Relaxed structures from a DFT study of interstitial Ru in GaSb (F-43m)

They can include metastable forms and reference structures, such as a clean host or a free molecule. Learned potentials proposed many of the starting structures, and made any amorphous part.

A periodic cell (Ga27RuSb27, charge +2), relaxed in r2SCAN+rVV10:
55
Lattice="9.157 0 -9.157 0 9.157 -9.157 9.157 9.157 0" pbc="T T T"
Sb 13.727 13.742 -16.828
Sb 16.786 16.834 -16.788
Sb 10.781 10.651 -16.742
Ga 18.265 15.278 -15.272
Ga 15.155 12.178 -15.247
Ga 12.133 9.158 -15.059
Sb 7.63 10.706 -13.77
Sb 16.717 13.734 -13.771
Sb 13.726 16.812 -13.778
Sb 10.694 13.756 -13.715
Sb 10.576 7.594 -13.647
Sb 13.709 10.695 -13.616
Ga 12.217 6.128 -12.207
Ga 9.085 9.199 -12.168
Ga 15.194 15.264 -12.236
Ga 15.282 9.152 -12.136
Ga 12.162 12.249 -12.132
Sb 10.622 4.579 -10.763
Sb 4.675 10.683 -10.8
Sb 7.614 7.565 -10.696
Sb 13.696 7.649 -10.656
Sb 10.629 10.696 -10.651
Sb 7.641 13.804 -10.723
Sb 10.663 16.836 -10.729
Sb 16.79 10.716 -10.647
Sb 13.711 13.777 -10.647
Ga 6.083 3.079 -9.151
Ga 3.004 6.181 -9.183
Ga 0.038 9.19 -9.155
Ga 6.168 9.189 -9.243
Ga 9.129 12.29 -9.186
Ga 9.154 6.095 -9.143
Ga 12.178 9.188 -9.142
Ru 4.473 10.787 -7.967
Sb 7.59 10.739 -7.659
Sb 7.603 4.608 -7.634
Sb 10.646 7.649 -7.647
Sb 4.449 7.79 -7.631
Sb 13.71 10.715 -7.642
Sb 10.658 13.792 -7.64
Ga 6.096 6.242 -6.159
Ga 9.186 3.133 -6.11
Ga 12.161 6.124 -6.109
Ga 9.117 9.182 -6.105
Ga 15.242 9.198 -6.13
Ga 12.187 12.252 -6.141
Sb 4.546 4.667 -4.663
Sb 7.615 7.672 -4.568
Sb 10.661 10.725 -4.625
Ga 6.135 3.206 -3.144
Ga 9.164 6.151 -3.09
Ga 12.179 9.192 -3.098
Ga 9.088 12.195 -3.11
Ga 3.03 3.158 -0.14
Ga 6.131 6.145 -0.027

A periodic cell (Ga27RuSb27, charge +1, atomic moments summing to 1 μB), relaxed in r2SCAN+rVV10:
55
Lattice="9.157 0 -9.157 0 9.157 -9.157 9.157 9.157 0" pbc="T T T"
Sb 10.671 10.711 -16.811
Sb 13.739 13.737 -16.801
Sb 16.798 16.765 -16.796
Ga 12.182 9.181 -15.304
Ga 15.28 18.293 -15.272
Sb 10.644 7.636 -13.759
Sb 13.739 10.637 -13.757
Sb 7.603 10.716 -13.775
Sb 16.805 13.65 -13.777
Sb 13.754 16.751 -13.751
Sb 10.692 13.703 -13.744
Ga 15.242 15.135 -12.277
Ga 12.183 6.128 -12.233
Ga 3.121 9.138 -12.17
Ga 9.084 9.189 -12.237
Ga 12.191 12.145 -12.236
Ga 9.188 15.242 -12.228
Sb 7.515 7.581 -10.774
Sb 10.621 4.63 -10.722
Sb 13.727 7.619 -10.698
Sb 10.659 10.637 -10.697
Sb 16.803 10.631 -10.692
Sb 4.549 10.843 -10.729
Sb 13.745 13.63 -10.69
Sb 7.647 13.747 -10.685
Sb 10.714 16.765 -10.661
Ru 4.784 7.862 -10.459
Ga 12.137 3.138 -9.162
Ga 9.064 6.131 -9.184
Ga 12.192 9.122 -9.168
Ga 9.157 12.19 -9.191
Ga 12.189 15.147 -9.175
Ga 0.021 9.141 -9.141
Ga 6.071 9.418 -9.119
Ga 15.284 12.135 -9.143
Sb 7.613 4.556 -7.653
Sb 4.512 7.578 -7.69
Sb 10.662 7.594 -7.658
Sb 13.725 10.631 -7.637
Sb 7.689 10.676 -7.586
Sb 10.665 13.664 -7.622
Ga 6.111 6.117 -6.161
Ga 9.151 3.063 -6.123
Ga 12.186 6.079 -6.118
Ga 9.192 9.099 -6.078
Ga 6.074 12.183 -6.125
Ga 12.23 12.167 -6.1
Ga 9.155 15.23 -6.117
Sb 4.548 4.628 -4.628
Sb 7.633 7.599 -4.583
Sb 10.717 10.635 -4.561
Ga 6.124 3.144 -3.123
Ga 6.11 9.125 -3.063
Ga 9.171 12.16 -3.047
Ga 6.103 6.107 -0.015

A periodic cell (Ga27RuSb27, charge +1, atomic moments summing to 0.8 μB), relaxed in r2SCAN+rVV10:
55
Lattice="9.157 0 -9.157 0 9.157 -9.157 9.157 9.157 0" pbc="T T T"
Sb 10.644 10.503 -16.853
Sb 13.7 13.716 -16.801
Sb 16.747 16.707 -16.791
Ga 12.232 15.272 -15.255
Ga 12.296 9.207 -15.19
Sb 10.68 7.647 -13.766
Sb 7.655 10.661 -13.78
Sb 10.682 13.715 -13.793
Sb 16.744 13.739 -13.813
Sb 13.834 10.672 -13.659
Sb 13.755 16.797 -13.733
Ga 12.179 12.179 -12.267
Ga 9.155 15.198 -12.252
Ga 12.341 6.284 -12.238
Ga 9.138 9.126 -12.21
Ga 6.108 12.185 -12.23
Ga 15.272 15.25 -12.219
Ga 15.508 9.382 -11.992
Sb 10.751 4.53 -10.937
Sb 13.673 13.737 -10.755
Sb 7.673 7.535 -10.655
Sb 4.563 10.659 -10.681
Sb 10.672 10.663 -10.713
Sb 7.631 13.702 -10.705
Sb 10.7 16.708 -10.747
Sb 13.847 7.721 -10.649
Sb 17.126 11.014 -10.367
Ga 12.164 3.094 -9.189
Ga 6.123 9.126 -9.182
Ga 12.168 9.122 -9.182
Ga 9.16 12.185 -9.178
Ga 15.069 12.185 -9.185
Ga 6.083 15.194 -9.178
Ga 12.212 15.243 -9.155
Ga 9.137 18.114 -9.199
Ga 9.217 5.996 -9.12
Ru 9.582 3.51 -8.754
Sb 4.566 7.644 -7.65
Sb 10.682 7.574 -7.651
Sb 7.628 10.666 -7.66
Sb 10.682 13.713 -7.655
Sb 7.384 4.528 -7.612
Sb 13.665 10.622 -7.629
Ga 9.135 3.106 -6.18
Ga 9.156 9.125 -6.163
Ga 6.076 12.182 -6.151
Ga 3.061 3.066 -6.115
Ga 15.269 9.149 -6.132
Ga 9.183 15.242 -6.125
Ga 6.104 6.274 -6
Sb 10.703 10.626 -4.661
Sb 4.599 4.581 -4.579
Sb 7.684 7.716 -4.494
Ga 9.168 12.203 -3.253
Ga 12.202 9.152 -3.064

A periodic cell (Ga27RuSb27, atomic moments summing to 1.8 μB), relaxed in r2SCAN+rVV10:
55
Lattice="9.157 0 -9.157 0 9.157 -9.157 9.157 9.157 0" pbc="T T T"
Ga 9.154 9.161 -18.288
Sb 10.659 10.703 -16.772
Sb 13.706 13.752 -16.789
Sb 16.771 16.793 -16.779
Ga 9.172 6.135 -15.255
Ga 15.233 12.231 -15.255
Ga 12.197 9.202 -15.24
Sb 16.777 13.77 -13.759
Sb 10.669 7.676 -13.732
Sb 7.594 10.705 -13.736
Sb 13.726 10.713 -13.716
Sb 10.664 13.748 -13.72
Sb 13.699 16.799 -13.732
Ga 12.176 6.127 -12.223
Ga 6.101 6.157 -12.211
Ga 9.149 9.206 -12.218
Ga 15.227 9.156 -12.208
Ga 12.209 12.236 -12.191
Ga 18.282 12.201 -12.224
Ru 7.575 4.614 -10.706
Sb 10.662 4.592 -10.699
Sb 13.703 7.634 -10.681
Sb 7.605 7.71 -10.679
Sb 4.537 10.711 -10.685
Sb 10.669 10.713 -10.674
Sb 16.765 10.656 -10.67
Sb 7.603 13.749 -10.678
Sb 13.73 13.765 -10.658
Sb 10.667 16.791 -10.664
Ga 9.096 6.105 -9.181
Ga 15.238 6.116 -9.151
Ga 12.164 9.145 -9.162
Ga 9.138 12.233 -9.15
Ga 12.17 3.067 -9.145
Ga 3.058 6.131 -9.128
Ga 6.061 9.204 -9.141
Ga 15.234 12.186 -9.129
Sb 7.59 4.59 -7.602
Sb 10.63 7.62 -7.644
Sb 4.555 7.678 -7.609
Sb 7.607 10.714 -7.625
Sb 13.696 10.663 -7.626
Sb 10.678 13.748 -7.625
Ga 9.139 3.065 -6.089
Ga 6.059 6.128 -6.099
Ga 12.175 6.114 -6.106
Ga 9.107 9.149 -6.114
Ga 15.243 9.155 -6.096
Ga 12.181 12.203 -6.099
Sb 4.539 4.59 -4.583
Sb 7.601 7.631 -4.568
Sb 10.643 10.671 -4.586
Ga 6.072 3.075 -3.051
Ga 9.139 6.115 -3.038
Ga 12.175 9.165 -3.038

A periodic cell (Ga27RuSb27, charge -1, atomic moments summing to 0.6 μB), relaxed in r2SCAN+rVV10:
55
Lattice="9.157 0 -9.157 0 9.157 -9.157 9.157 9.157 0" pbc="T T T"
Sb 13.709 13.726 -16.978
Sb 10.628 10.709 -16.802
Sb 16.732 16.904 -16.832
Ga 12.18 9.208 -15.279
Ga 15.103 12.2 -15.274
Ga 9.185 6.351 -15.243
Sb 7.629 10.712 -13.787
Sb 10.642 13.813 -13.781
Sb 16.726 13.815 -13.796
Sb 13.687 16.83 -13.823
Sb 10.758 7.682 -13.674
Sb 13.686 10.68 -13.686
Ga 12.178 12.283 -12.261
Ga 18.262 12.265 -12.28
Ga 15.21 15.335 -12.255
Ga 12.28 6.164 -12.153
Ga 15.187 9.12 -12.175
Ga 9.155 9.206 -12.247
Sb 4.492 10.685 -10.774
Sb 16.741 10.727 -10.75
Sb 10.66 4.607 -10.742
Sb 7.61 7.686 -10.733
Sb 10.753 10.683 -10.749
Sb 7.431 13.734 -10.725
Sb 13.715 13.804 -10.728
Sb 10.602 16.825 -10.742
Sb 13.883 7.479 -10.556
Ga 9.155 12.209 -9.34
Ga 9.125 0.078 -9.2
Ga 9.136 6.135 -9.212
Ga 12.262 9.119 -9.239
Ga 6.051 9.206 -9.225
Ga 15.229 12.252 -9.206
Ga 12.187 15.334 -9.232
Ru 6.223 15.204 -9.044
Sb 7.595 4.624 -7.678
Sb 4.54 7.687 -7.669
Sb 10.657 7.681 -7.697
Sb 7.587 10.736 -7.698
Sb 13.682 10.733 -7.69
Sb 10.634 13.823 -7.716
Ga 7.647 13.851 -7.636
Ga 12.206 6.122 -6.223
Ga 9.1 9.19 -6.173
Ga 12.141 12.269 -6.178
Ga 6.067 0.094 -6.135
Ga 9.129 3.102 -6.139
Ga 6.056 6.133 -6.142
Sb 10.62 10.729 -4.654
Sb 4.524 4.605 -4.62
Sb 7.571 7.683 -4.622
Ga 6.047 3.022 -3.139
Ga 9.038 6.125 -3.067
Ga 12.126 9.164 -3.144
Ga 2.976 3.023 -0.056

A periodic cell (Ga27RuSb27, charge -1, atomic moments summing to 2.1 μB), relaxed in r2SCAN+rVV10:
55
Lattice="9.157 0 -9.157 0 9.157 -9.157 9.157 9.157 0" pbc="T T T"
Sb 16.685 16.854 -16.902
Sb 10.635 10.704 -16.829
Sb 13.655 13.783 -16.824
Ga 9.142 6.316 -15.283
Ga 12.172 9.204 -15.289
Ga 15.078 12.199 -15.227
Sb 7.6 10.702 -13.795
Sb 10.652 13.743 -13.781
Sb 16.72 13.815 -13.79
Sb 13.68 16.847 -13.786
Sb 10.715 7.674 -13.717
Sb 13.685 10.643 -13.676
Ga 9.143 9.205 -12.26
Ga 18.26 12.273 -12.271
Ga 12.239 6.156 -12.193
Ga 15.211 9.105 -12.183
Ga 12.19 12.242 -12.236
Ga 15.203 15.328 -12.242
Sb 7.605 13.777 -10.778
Sb 10.651 4.62 -10.731
Sb 7.604 7.69 -10.731
Sb 10.756 10.641 -10.738
Sb 16.749 10.72 -10.749
Sb 4.532 10.755 -10.74
Sb 13.712 13.786 -10.717
Sb 10.642 16.845 -10.75
Sb 13.826 7.519 -10.609
Ga 9.197 12.192 -9.35
Ga 12.159 3.086 -9.178
Ga 9.128 6.146 -9.203
Ga 12.255 9.102 -9.216
Ga 6.054 9.214 -9.223
Ga 18.275 9.202 -9.203
Ga 15.229 12.231 -9.2
Ga 12.187 15.328 -9.226
Ru 6.149 15.145 -9.126
Sb 7.593 4.619 -7.681
Sb 4.545 7.69 -7.673
Sb 10.641 7.685 -7.672
Sb 13.683 10.722 -7.678
Sb 7.567 10.772 -7.701
Ga 7.571 13.819 -7.706
Sb 10.636 13.815 -7.713
Ga 9.114 3.075 -6.157
Ga 9.101 9.233 -6.172
Ga 15.227 9.2 -6.156
Ga 12.157 12.274 -6.17
Ga 6.07 6.144 -6.147
Ga 12.144 6.143 -6.13
Sb 4.543 4.618 -4.623
Sb 7.601 7.684 -4.634
Sb 10.634 10.749 -4.639
Ga 6.095 3.082 -3.115
Ga 9.142 6.14 -3.13
Ga 12.167 9.226 -3.105

A periodic cell (Ga27RuSb27, atomic moments summing to 1.4 μB), relaxed in r2SCAN+rVV10:
55
Lattice="9.157 0 -9.157 0 9.157 -9.157 9.157 9.157 0" pbc="T T T"
Sb 13.675 13.711 -16.858
Sb 16.712 16.859 -16.868
Sb 10.632 10.706 -16.814
Ga 9.179 6.323 -15.251
Ga 12.182 9.206 -15.291
Ga 15.123 12.184 -15.225
Sb 7.616 10.714 -13.784
Sb 10.639 13.785 -13.78
Sb 16.734 13.819 -13.779
Sb 13.69 16.837 -13.798
Sb 10.738 7.691 -13.693
Sb 13.676 10.666 -13.683
Ga 12.185 12.281 -12.252
Ga 18.268 12.258 -12.276
Ga 12.249 6.146 -12.188
Ga 15.212 9.135 -12.199
Ga 9.143 9.207 -12.246
Ga 15.208 15.333 -12.242
Sb 4.512 10.709 -10.755
Sb 10.756 10.669 -10.757
Sb 10.646 4.616 -10.742
Sb 7.607 7.686 -10.73
Sb 16.743 10.725 -10.746
Sb 7.535 13.745 -10.745
Sb 13.717 13.794 -10.72
Sb 10.632 16.832 -10.739
Sb 13.843 7.518 -10.615
Ga 9.192 12.198 -9.319
Ga 12.137 3.054 -9.218
Ga 9.123 6.136 -9.21
Ga 12.252 9.128 -9.223
Ga 6.05 9.202 -9.224
Ga 18.283 9.221 -9.217
Ga 15.23 12.244 -9.203
Ga 12.192 15.328 -9.226
Ru 6.146 15.164 -9.09
Sb 7.592 4.621 -7.682
Sb 4.542 7.686 -7.672
Sb 10.645 7.68 -7.7
Sb 7.583 10.742 -7.704
Sb 13.687 10.727 -7.686
Ga 7.602 13.833 -7.663
Sb 10.646 13.819 -7.705
Ga 9.12 3.096 -6.151
Ga 6.063 6.137 -6.153
Ga 12.17 6.162 -6.173
Ga 9.113 9.213 -6.173
Ga 12.149 12.26 -6.17
Ga 15.217 9.23 -6.141
Sb 4.53 4.612 -4.635
Sb 7.581 7.686 -4.643
Sb 10.63 10.732 -4.644
Ga 6.048 3.057 -3.129
Ga 9.087 6.167 -3.098
Ga 12.146 9.192 -3.126

A periodic cell (Ga27RuSb27, charge +1, atomic moments summing to 0.7 μB), relaxed in r2SCAN+rVV10:
55
Lattice="9.157 0 -9.157 0 9.157 -9.157 9.157 9.157 0" pbc="T T T"
Sb 13.654 13.748 -16.886
Sb 16.72 16.881 -16.857
Sb 10.645 10.71 -16.803
Ga 12.187 9.201 -15.286
Ga 9.193 6.373 -15.228
Ga 15.06 12.2 -15.227
Sb 7.631 10.708 -13.787
Sb 10.651 13.76 -13.782
Sb 16.723 13.815 -13.804
Sb 13.678 16.847 -13.815
Sb 10.783 7.685 -13.651
Sb 13.684 10.632 -13.655
Ga 18.276 12.259 -12.293
Ga 15.193 15.355 -12.261
Ga 12.277 6.122 -12.151
Ga 15.248 9.107 -12.164
Ga 9.145 9.197 -12.244
Ga 12.192 12.264 -12.241
Sb 10.782 10.627 -10.751
Sb 4.503 10.716 -10.767
Sb 7.542 13.733 -10.784
Sb 10.611 16.842 -10.75
Sb 10.63 4.617 -10.738
Sb 7.599 7.686 -10.733
Sb 16.743 10.749 -10.744
Sb 13.701 13.806 -10.729
Sb 13.879 7.474 -10.557
Ga 9.206 12.189 -9.377
Ga 9.133 0.09 -9.22
Ga 12.125 3.052 -9.232
Ga 9.105 6.135 -9.212
Ga 12.269 9.103 -9.18
Ga 6.032 9.208 -9.24
Ga 15.221 12.268 -9.212
Ga 12.166 15.352 -9.235
Ru 6.219 15.126 -9.063
Sb 7.589 4.619 -7.681
Sb 4.538 7.686 -7.675
Sb 10.614 7.679 -7.695
Sb 7.564 10.772 -7.714
Sb 13.686 10.752 -7.688
Sb 10.619 13.811 -7.708
Ga 7.659 13.799 -7.629
Ga 9.119 3.098 -6.157
Ga 6.056 6.134 -6.166
Ga 12.146 6.174 -6.168
Ga 9.099 9.24 -6.171
Ga 12.132 12.256 -6.154
Ga 6.051 0.095 -6.138
Sb 7.576 7.678 -4.658
Sb 4.529 4.614 -4.642
Sb 10.627 10.725 -4.641
Ga 6.04 3.041 -3.157
Ga 9.102 6.168 -3.129
Ga 12.144 9.188 -3.124

A periodic cell (Ga64RuSb64, charge -1, atomic moments summing to 0.6 μB), relaxed in r2SCAN+rVV10:
129
Lattice="-12.2093 0 12.2093 0 12.2093 12.2093 -12.2093 12.2093 0" pbc="T T T"
Ga -3.05 3.048 0.007
Ga -6.101 6.099 0.002
Ga -6.099 9.146 3.045
Ga -9.171 12.2 3.036
Ga -12.241 15.194 3.045
Ga -6.099 3.044 3.056
Sb -4.574 4.575 4.58
Sb -7.629 7.629 4.578
Sb -10.684 10.675 4.577
Sb -13.754 13.705 4.594
Ga -9.151 3.044 6.107
Ga -12.207 6.099 6.106
Ga -6.103 6.098 6.105
Ga -9.161 9.147 6.108
Ga -15.231 9.167 6.117
Ga -18.3 12.215 6.114
Ga -12.212 12.189 6.114
Ga -6.109 12.199 6.097
Ga -9.288 15.206 6.122
Ga -15.255 15.254 6.109
Sb -7.628 4.575 7.633
Sb -10.679 7.619 7.64
Sb -4.575 7.626 7.63
Sb -7.63 10.675 7.633
Sb -16.773 13.738 7.641
Sb -13.715 16.79 7.615
Sb -13.709 10.671 7.653
Sb -10.712 13.676 7.701
Ga -0.003 9.131 9.132
Ga -3.059 12.207 9.149
Ga -15.195 6.087 9.221
Ga -9.158 6.084 9.175
Ga -12.198 9.136 9.186
Ga -6.112 9.14 9.161
Ga -18.296 9.164 9.184
Ga -21.355 12.195 9.161
Ga -15.25 12.198 9.164
Ga -9.153 12.164 9.195
Ga -18.307 15.253 9.159
Ga -12.219 15.258 9.168
Ga -15.267 18.301 9.156
Ga -9.174 18.323 9.161
Sb -10.694 4.565 10.697
Sb -13.682 7.603 10.734
Sb -7.642 7.629 10.696
Sb -10.67 10.65 10.724
Sb -16.762 10.67 10.705
Sb -4.584 10.679 10.677
Sb -19.82 13.707 10.665
Sb -13.726 13.729 10.689
Sb -7.632 13.735 10.681
Sb -16.81 16.789 10.707
Sb -10.686 16.792 10.686
Sb -13.742 19.833 10.676
Ga -15.229 9.137 12.219
Ga -3.08 9.129 12.205
Ga -18.3 12.189 12.203
Ga -12.204 12.194 12.214
Ga -6.109 12.203 12.211
Ga -0.022 12.164 12.187
Ga -21.379 15.191 12.17
Ga -15.246 15.258 12.194
Ga -9.16 15.26 12.208
Ga -12.211 18.312 12.205
Ga -9.154 21.361 12.205
Ga -12.122 6.14 12.29
Ga -9.195 9.092 12.274
Ga -18.393 18.279 12.257
Sb -13.713 4.567 13.725
Sb -16.774 7.618 13.738
Sb -19.837 10.677 13.733
Sb -7.633 10.669 13.733
Sb -22.923 13.693 13.705
Sb -16.715 13.678 13.701
Sb -10.677 13.731 13.739
Sb -4.575 13.725 13.741
Sb -20.012 16.766 13.748
Sb -13.73 16.791 13.729
Sb -7.628 16.783 13.738
Sb -16.823 19.826 13.737
Sb -10.681 19.838 13.734
Sb -13.758 22.867 13.729
Sb -13.683 10.64 13.75
Sb -10.505 7.46 13.885
Ga -18.3 15.216 15.122
Ga -12.122 9.079 15.222
Ga -15.251 18.324 15.241
Ga -15.238 6.084 15.26
Ga -15.219 12.162 15.261
Ga -9.15 12.196 15.264
Ga -12.208 15.259 15.256
Ga -9.155 18.31 15.261
Ga -18.288 21.399 15.277
Ga -12.212 21.36 15.261
Ga -15.262 24.4 15.269
Ru -21.208 18.262 15.43
Sb -22.876 16.76 16.641
Sb -13.712 7.627 16.773
Sb -16.782 10.675 16.785
Sb -10.683 10.673 16.785
Sb -19.844 13.727 16.775
Sb -13.737 13.735 16.784
Sb -7.628 13.731 16.788
Sb -16.798 16.81 16.765
Sb -10.68 16.783 16.788
Ga -19.809 16.874 16.816
Sb -13.733 19.836 16.788
Sb -19.828 19.933 16.821
Sb -16.77 22.898 16.808
Ga -24.371 18.279 18.246
Ga -15.252 9.139 18.302
Ga -12.208 12.204 18.307
Ga -15.279 15.265 18.301
Ga -9.144 9.209 18.354
Ga -18.232 18.494 18.394
Sb -13.74 10.679 19.833
Sb -16.794 13.732 19.829
Sb -10.674 13.721 19.84
Sb -19.856 16.809 19.827
Sb -13.738 16.78 19.837
Sb -22.889 19.832 19.808
Sb -16.674 19.884 19.948
Sb -19.813 22.907 19.865
Ga -18.321 15.262 21.347
Ga -12.201 15.254 21.36
Sb -13.739 13.732 22.885
Sb -16.789 16.78 22.889
Sb -19.836 19.835 22.893
Sb -22.897 22.869 22.871

A periodic cell (Ga64RuSb64, atomic moments summing to 1.8 μB), relaxed in r2SCAN+rVV10:
129
Lattice="-12.2093 0 12.2093 0 12.2093 12.2093 -12.2093 12.2093 0" pbc="T T T"
Ga -0.008 0.005 0.009
Ga -3.049 3.046 0.005
Ga -6.097 6.093 0.002
Ga -9.172 9.173 0.007
Ga -3.047 0.001 3.048
Ga -0.003 3.047 3.05
Ga -6.106 3.052 3.054
Ga -9.158 6.106 3.053
Ga -3.053 6.104 3.054
Ga -12.21 9.152 3.057
Ga -6.106 9.156 3.053
Ga -9.155 12.211 3.057
Sb -4.577 4.576 4.578
Sb -7.63 7.629 4.58
Sb -10.683 10.682 4.577
Sb -13.736 13.733 4.579
Ga -6.096 -0.001 6.097
Ga -9.156 3.051 6.107
Ga -3.052 3.052 6.106
Ga -12.209 6.104 6.103
Ga -6.104 6.103 6.104
Ga -15.262 9.166 6.098
Ga -9.158 9.156 6.104
Ga -3.052 9.156 6.107
Ga -12.208 12.208 6.104
Ga -6.104 12.207 6.105
Ga -9.166 15.263 6.097
Ga -12.211 18.303 6.098
Sb -7.631 4.578 7.631
Sb -10.682 7.628 7.63
Sb -4.579 7.629 7.63
Sb -13.733 10.683 7.63
Sb -7.629 10.679 7.63
Sb -16.787 13.736 7.63
Sb -10.681 13.732 7.631
Sb -13.739 16.787 7.634
Ga -9.173 0.006 9.174
Ga -12.212 3.054 9.156
Ga -6.107 3.051 9.157
Ga -15.258 6.094 9.17
Ga -9.158 6.102 9.159
Ga -3.052 6.108 9.159
Ga -18.318 9.156 9.162
Ga -12.208 9.155 9.156
Ga -6.103 9.156 9.159
Ga -0.005 9.173 9.172
Ga -15.263 12.207 9.154
Ga -9.156 12.205 9.158
Ga -3.056 12.211 9.156
Ga -12.21 15.257 9.151
Ga -6.096 15.261 9.168
Ga -9.17 18.311 9.171
Sb -10.684 4.574 10.684
Sb -13.732 7.63 10.686
Sb -7.629 7.628 10.682
Sb -16.789 10.68 10.682
Sb -10.684 10.681 10.686
Sb -4.576 10.682 10.684
Sb -19.843 13.737 10.686
Sb -13.738 13.734 10.682
Sb -7.63 13.732 10.682
Sb -16.786 16.784 10.682
Sb -10.685 16.783 10.685
Sb -13.734 19.842 10.685
Ga -12.209 6.101 12.211
Ga -6.102 6.104 12.208
Ga -15.263 9.152 12.211
Ga -9.155 9.154 12.21
Ga -18.319 12.207 12.209
Ga -12.21 12.211 12.21
Ga -6.103 12.208 12.209
Ga -21.365 15.264 12.213
Ga -15.261 15.26 12.211
Ga -9.151 15.258 12.211
Ga -12.21 18.316 12.211
Ga -15.265 21.362 12.211
Sb -13.736 4.576 13.737
Sb -16.789 7.628 13.738
Sb -10.685 7.63 13.734
Sb -19.843 10.684 13.74
Sb -13.735 10.683 13.733
Sb -7.629 10.684 13.734
Sb -22.891 13.735 13.737
Sb -16.787 13.731 13.733
Sb -10.682 13.734 13.737
Sb -4.579 13.734 13.738
Sb -19.836 16.788 13.736
Sb -13.734 16.785 13.735
Sb -7.632 16.787 13.739
Sb -16.789 19.838 13.739
Sb -10.685 19.841 13.736
Sb -13.735 22.884 13.736
Ga -9.167 6.095 15.259
Ga -12.211 9.153 15.263
Ga -6.097 9.166 15.262
Ga -15.26 12.208 15.262
Ga -9.154 12.208 15.264
Ga -18.313 15.258 15.261
Ga -12.21 15.26 15.262
Ga -15.261 18.312 15.262
Sb -13.736 7.628 16.789
Sb -16.786 10.681 16.787
Sb -10.681 10.679 16.789
Sb -19.839 13.736 16.791
Sb -13.732 13.731 16.789
Sb -7.629 13.735 16.788
Sb -22.897 16.783 16.783
Sb -16.788 16.786 16.788
Sb -10.682 16.784 16.787
Sb -19.839 19.835 16.77
Sb -13.738 19.838 16.789
Sb -16.783 22.896 16.783
Ga -9.16 9.158 18.319
Ga -12.207 12.206 18.319
Ga -15.261 15.259 18.314
Ga -18.313 18.311 18.314
Sb -13.738 10.685 19.843
Sb -16.789 13.736 19.839
Sb -10.685 13.737 19.842
Sb -19.837 16.769 19.839
Sb -13.736 16.788 19.838
Sb -22.926 19.845 19.846
Sb -16.767 19.834 19.84
Sb -19.846 22.923 19.848
Ru -19.89 19.856 19.895
Sb -13.736 13.735 22.891
Sb -16.782 16.782 22.899
Sb -19.846 19.844 22.928
Sb -22.902 22.901 22.903

A periodic cell (Ga64RuSb64, charge -1, atomic moments summing to 0.7 μB), relaxed in r2SCAN+rVV10:
129
Lattice="-12.2093 0 12.2093 0 12.2093 12.2093 -12.2093 12.2093 0" pbc="T T T"
Ga -6.1 9.145 3.044
Ga -9.18 12.206 3.028
Ga -6.099 3.046 3.057
Ga -15.251 12.204 3.063
Ga -12.232 15.232 3.063
Sb -4.569 4.572 4.58
Sb -7.63 7.627 4.576
Sb -10.683 10.674 4.575
Sb -13.737 13.711 4.591
Ga -9.152 3.045 6.108
Ga -6.102 6.097 6.104
Ga -9.163 9.146 6.105
Ga -3.048 9.142 6.093
Ga -15.232 9.173 6.114
Ga -18.306 12.207 6.11
Ga -12.215 12.186 6.111
Ga -15.257 15.248 6.112
Ga -9.359 15.21 6.119
Ga -12.216 18.265 6.085
Sb -7.627 4.572 7.634
Sb -10.681 7.617 7.638
Sb -4.572 7.62 7.631
Sb -7.631 10.681 7.621
Sb -16.783 13.725 7.634
Sb -13.738 16.775 7.638
Sb -13.714 10.67 7.654
Sb -10.716 13.644 7.717
Ga -12.204 21.344 9.14
Ga -15.19 6.087 9.228
Ga -9.158 6.088 9.175
Ga -12.198 9.139 9.182
Ga -6.109 9.146 9.152
Ga -18.301 9.174 9.187
Ga -9.147 12.149 9.215
Ga -21.353 12.206 9.169
Ga -15.255 12.201 9.161
Ga -3.046 12.195 9.159
Ga -18.308 15.248 9.159
Ga -12.221 15.255 9.17
Ga -15.261 18.292 9.16
Sb -10.695 4.561 10.69
Sb -13.666 7.602 10.748
Sb -7.634 7.629 10.687
Sb -10.664 10.621 10.74
Sb -16.76 10.67 10.704
Sb -4.581 10.675 10.68
Sb -19.825 13.713 10.681
Sb -13.725 13.718 10.692
Sb -7.626 13.74 10.677
Sb -16.782 16.774 10.682
Sb -10.678 16.788 10.676
Sb -13.738 19.833 10.679
Ga -15.233 9.14 12.219
Ga -18.304 12.187 12.203
Ga -12.202 12.189 12.214
Ga -6.106 12.207 12.211
Ga -21.361 15.226 12.182
Ga -15.249 15.253 12.198
Ga -9.16 15.26 12.208
Ga -3.058 15.254 12.208
Ga -18.34 18.267 12.197
Ga -12.209 18.314 12.208
Ga -6.102 18.309 12.209
Ga -15.28 21.342 12.213
Ga -9.157 21.361 12.204
Ga -12.213 24.394 12.206
Ga -12.113 6.121 12.304
Ga -9.184 9.062 12.3
Sb -13.724 4.56 13.721
Sb -16.774 7.615 13.735
Sb -19.839 10.673 13.733
Sb -7.627 10.669 13.729
Sb -16.703 13.647 13.705
Sb -22.91 13.733 13.72
Sb -10.679 13.727 13.737
Sb -4.574 13.724 13.74
Sb -19.936 16.821 13.694
Sb -13.741 16.788 13.737
Sb -7.629 16.781 13.735
Sb -16.834 19.832 13.722
Sb -10.68 19.836 13.736
Sb -13.748 22.877 13.73
Sb -13.676 10.624 13.75
Sb -10.486 7.426 13.927
Ga -18.299 15.216 15.059
Ga -12.111 9.064 15.226
Ga -15.282 18.339 15.238
Ga -15.237 6.089 15.261
Ga -15.203 12.149 15.267
Ga -9.151 12.191 15.265
Ga -12.209 15.259 15.257
Ga -9.156 18.309 15.262
Ga -18.288 21.399 15.282
Ga -12.214 21.361 15.258
Ru -21.184 18.22 15.435
Sb -22.925 16.828 16.693
Sb -13.716 7.626 16.781
Sb -16.793 10.68 16.785
Sb -10.683 10.669 16.788
Sb -13.739 13.739 16.79
Sb -7.628 13.728 16.788
Sb -19.867 13.763 16.76
Ga -19.808 16.846 16.812
Sb -16.83 16.808 16.767
Sb -10.682 16.781 16.787
Sb -13.738 19.832 16.788
Sb -19.854 19.937 16.784
Sb -16.758 22.902 16.803
Ga -18.324 12.225 18.301
Ga -12.204 12.205 18.31
Ga -15.291 15.262 18.308
Ga -12.209 18.309 18.314
Ga -18.238 18.539 18.385
Ga -21.346 21.408 18.351
Sb -13.734 10.674 19.833
Sb -16.789 13.724 19.837
Sb -10.676 13.723 19.843
Sb -19.859 16.806 19.79
Sb -13.742 16.779 19.832
Sb -22.903 19.833 19.798
Sb -19.818 22.908 19.872
Sb -16.67 19.89 19.956
Ga -18.319 15.264 21.335
Ga -21.386 18.338 21.345
Ga -12.209 15.253 21.357
Sb -13.735 13.727 22.889
Sb -16.794 16.778 22.884
Sb -19.836 19.832 22.888
Sb -22.894 22.877 22.88
